Relaxed structures: Y2CoAgSb2

In Y2CoAgSb2, one Ag atom in 4 was replaced by Mg, Pt or Au. All runs used one cell of 24 atoms, in which the atoms and the lattice relaxed.

Mg substituting for Ag in Y2CoAgSb2 (R3m), 1 in 4, relaxed in PBEsol (VASP):
{"group": "R3m", "cell": {"a": 9.121, "c": 22.456}, "sites": [["Ag", "9b", 0.0005, 0.5003, 0.8747], ["Co", "3a", 0, 0, 0.3732], ["Co", "9b", 0.0013, 0.5006, 0.3729], ["Mg", "3a", 0, 0, 0.8727], ["Sb", "3a", 0, 0, 0.0054], ["Sb", "3a", 0, 0, 0.4931], ["Sb", "9b", 0.0006, 0.5003, 0.4932], ["Sb", "9b", 0.0043, 0.5022, 0.0068], ["Y", "3a", 0, 0, 0.2578], ["Y", "3a", 0, 0, 0.7404], ["Y", "9b", 0.001, 0.5005, 0.7448], ["Y", "9b", 0.009, 0.5045, 0.26]]}

Pt substituting for Ag in Y2CoAgSb2 (R3m), 1 in 4, relaxed in PBEsol (VASP):
{"group": "R3m", "cell": {"a": 9.081, "c": 22.328}, "sites": [["Ag", "9b", 0.0005, 0.5002, 0.8746], ["Co", "3a", 0, 0, 0.3729], ["Co", "9b", 0.1675, 0.3349, 0.7075], ["Pt", "3a", 0, 0, 0.8768], ["Sb", "3a", 0, 0, 0.0046], ["Sb", "3a", 0, 0, 0.493], ["Sb", "9b", 0.004, 0.502, 0.4937], ["Sb", "9b", 0.1673, 0.3346, 0.339], ["Y", "3a", 0, 0, 0.2576], ["Y", "3a", 0, 0, 0.7467], ["Y", "9b", 0.001, 0.5005, 0.7448], ["Y", "9b", 0.1688, 0.3377, 0.5898]]}

Au substituting for Ag in Y2CoAgSb2 (R3m), 1 in 4, relaxed in PBEsol (VASP):
{"group": "R3m", "cell": {"a": 9.105, "c": 22.317}, "sites": [["Ag", "9b", 0.1667, 0.3334, 0.4585], ["Au", "3a", 0, 0, 0.1241], ["Co", "3a", 0, 0, 0.6272], ["Co", "9b", 0.0013, 0.5006, 0.6265], ["Sb", "3a", 0, 0, 0.5064], ["Sb", "3a", 0, 0, 0.9925], ["Sb", "9b", 0.0009, 0.5004, 0.994], ["Sb", "9b", 0.0017, 0.5008, 0.5071], ["Y", "3a", 0, 0, 0.2546], ["Y", "3a", 0, 0, 0.7423], ["Y", "9b", 0.0011, 0.5005, 0.7427], ["Y", "9b", 0.0015, 0.5007, 0.2555]]}
